Relaxed structures: InGaS2

Sheets with different numbers of (001) layers were taken from layered InGaS2, stacked as in the bulk. Indices refer to the conventional cell of the ordered crystal (Cm). Each sheet stands free in vacuum, and its atoms and in-plane lattice relaxed.

InGaS2 (Cm), relaxed in HSE06+D3 (VASP):
{"group": "Cm", "cell": {"a": 10.694, "b": 3.735, "c": 5.018, "beta": 109.53}, "sites": [["Ga", "2a", 0.1203, 0, 0.9447], ["In", "2a", 0.3971, 0.5, 0.0524], ["S", "2a", 0.157, 0.5, 0.6954], ["S", "2a", 0.3255, 0, 0.3075]]}

InGaS2 (Cm), relaxed in r2SCAN+D3(BJ) (VASP) (doubtful: it relaxed to a cell whose proportions differ from the given one's by over 8%):
{"group": "Cm", "cell": {"a": 10.835, "b": 3.744, "c": 4.683, "beta": 110.36}, "sites": [["Ga", "2a", 0.1207, 0, 0.9493], ["In", "2a", 0.3971, 0.5, 0.0453], ["S", "2a", 0.1535, 0.5, 0.6779], ["S", "2a", 0.3287, 0, 0.3275]]}

A sheet of InGaS2 (Cm), 1 layer, relaxed in HSE06+D3 (VASP):
4
Lattice="5.5162 -0.0722 0 -1.2136 3.525 0 0 0 15.8676" pbc="T T F"
S 2.874 0.99 6.417
Ga 3.015 3.01 7.601
In 1.106 0.381 8.226
S 1.61 2.526 9.43

A sheet of InGaS2 (Cm), 1 layer, relaxed in rev-vdW-DF2 (VASP):
4
Lattice="5.5448 -0.0661 0 -1.2159 3.5316 0 0 0 15.8676" pbc="T T F"
S 2.89 0.995 6.393
Ga 3.031 3.019 7.6
In 1.103 0.38 8.227
S 1.634 2.538 9.454

A sheet of InGaS2 (Cm), 1 layer, relaxed in r2SCAN+D3(BJ) (VASP):
4
Lattice="5.5045 -0.0707 0 -1.2102 3.5151 0 0 0 15.8676" pbc="T T F"
S 2.871 0.989 6.407
Ga 3.006 3.001 7.599
In 1.096 0.377 8.228
S 1.616 2.522 9.44

A sheet of InGaS2 (Cm), 2 layers, relaxed in HSE06+D3 (VASP):
8
Lattice="5.5736 -0.0536 0 -1.2143 3.527 0 0 0 20.1429" pbc="T T F"
S 2.85 0.981 6.06
Ga 3 3.005 7.237
In 1.046 0.36 7.835
S 1.564 2.511 9.03
S 4.441 1.529 11.096
Ga 0.23 0.079 12.278
In 2.64 0.909 12.848
S 3.146 3.056 14.063

A sheet of InGaS2 (Cm), 2 layers, relaxed in rev-vdW-DF2 (VASP):
8
Lattice="5.659 -0.0322 0 -1.2192 3.5413 0 0 0 20.1429" pbc="T T F"
S 2.933 1.01 6.295
Ga 3.088 3.044 7.49
In 1.075 0.37 8.063
S 1.626 2.54 9.283
S 4.505 1.551 10.848
Ga 0.21 0.072 12.065
In 2.646 0.911 12.576
S 3.175 3.074 13.828

A sheet of InGaS2 (Cm), 2 layers, relaxed in r2SCAN+D3(BJ) (VASP):
8
Lattice="5.6008 -0.04 0 -1.2117 3.5194 0 0 0 20.1429" pbc="T T F"
S 2.89 0.995 6.236
Ga 3.041 3.015 7.416
In 1.055 0.363 8.003
S 1.597 2.518 9.201
S 4.464 1.537 10.929
Ga 0.217 0.075 12.124
In 2.629 0.905 12.652
S 3.148 3.052 13.886

A sheet of InGaS2 (Cm), 3 layers, relaxed in HSE06+D3 (VASP):
12
Lattice="5.6001 -0.0464 0 -1.2155 3.5305 0 0 0 24.4182" pbc="T T F"
S 2.817 0.97 5.763
Ga 2.969 2.997 6.939
In 0.999 0.344 7.525
S 1.518 2.497 8.72
S 4.406 1.517 10.739
Ga 0.176 0.061 11.916
In 2.583 0.889 12.466
S 3.096 3.041 13.672
S 0.387 2.108 15.678
Ga 1.751 0.603 16.859
In 4.17 1.436 17.415
S 0.293 0.101 18.63

A sheet of InGaS2 (Cm), 3 layers, relaxed in rev-vdW-DF2 (VASP):
12
Lattice="5.6998 -0.0211 0 -1.2211 3.5466 0 0 0 24.4182" pbc="T T F"
S 2.936 1.011 6.231
Ga 3.092 3.048 7.424
In 1.057 0.364 7.98
S 1.611 2.538 9.202
S 4.517 1.555 10.742
Ga 0.187 0.064 11.956
In 2.617 0.901 12.419
S 3.152 3.069 13.675
S 0.368 2.11 15.202
Ga 1.732 0.596 16.421
In 4.185 1.441 16.907
S 0.235 0.081 18.163

A sheet of InGaS2 (Cm), 3 layers, relaxed in r2SCAN+D3(BJ) (VASP):
12
Lattice="5.6419 -0.0287 0 -1.2135 3.5246 0 0 0 24.4182" pbc="T T F"
S 2.891 0.995 6.15
Ga 3.043 3.019 7.329
In 1.034 0.356 7.894
S 1.576 2.514 9.094
S 4.464 1.537 10.751
Ga 0.187 0.064 11.938
In 2.593 0.893 12.431
S 3.121 3.046 13.656
S 0.371 2.099 15.312
Ga 1.726 0.594 16.507
In 4.154 1.43 17.013
S 0.246 0.085 18.247
